Crystal record: Co7Ge3Si (P3m1)

The starting structure is that of Co7Ge4 (P-6m2), with 1/4 of the Ge replaced by Si in one ordered arrangement.

The geometry is from PBEsol (420 eV cutoff) under symmetry constraints. Values from the machine-learned potential PET-OMat-S, r2SCAN and the hybrid HSE06 follow a separate relaxation.

Computing times, on virtual CPUs of a shared AMD EPYC server
Method | k-points | One run
PBEsol | 10×10×3 | 54 s on 4 CPUs
r2SCAN | 10×10×3 | 80 s on 6 CPUs
HSE06 | 10×10×3 | 3.5 min on 16 CPUs
PET-OMat-S | n/a | under 1 s on 1 CPU
PBEsol+DMFT (w2dynamics) | 10×10×4 | not given
One run is the wall time to compute the 11-atom cell from scratch, at fixed geometry with those k-points, plus any analysis of its bands, orbitals and charges, which differs between methods. DMFT's k-points and times are for primitive cells, which can have fewer atoms, and one run covers its bands and all the iterations of its loop.

HSE06 tends to make a metal's bands too wide and its moments too large, so a GGA is often nearer to measurement. The density of states is a broadened average over interpolated bands, and can be 20% or more from the value at the Fermi level itself. Bulk Co7Ge3Si was computed with parallel spins. At its relaxed geometry under PBEsol, the lower of two antiparallel starts ends within 15 meV per magnetic atom, so the true order is left open. The k-mesh alone can make changes of about 3% in the density of states, so its trend here is hardly resolved.

The crystal is trigonal (P3m1). Its primitive cell in POSCAR format:
Co7Ge3Si
1.0
3.8828 0 0
-1.9414 3.3626 0
0 0 9.7594
Si Co Ge
1 7 3
Direct
0 0 0.2528
0.3333 0.6667 0.882
0.3333 0.6667 0.3689
0.3333 0.6667 0.1225
0.3333 0.6667 0.626
0 0 0.4934
0.6667 0.3333 0.7612
0.6667 0.3333 0.2414
0 0 0.748
0.6667 0.3333 0.0021
0.6667 0.3333 0.5017

Property | Method and value
Formation energy (eV/atom) | PBEsol gives −0.227, PET-OMat-S gives −0.166
Bulk modulus (GPa) | PET-OMat-S gives 167
Density of states within 0.4 eV of E_F (states/eV per atom) | PBEsol gives 1.17, r2SCAN gives 0.78, HSE06 gives 0.24

At 0 K, r2SCAN finds it unstable, with imaginary vibration at the zone centre (down to 303i cm⁻¹), though HSE06 finds no imaginary vibration at the zone centre.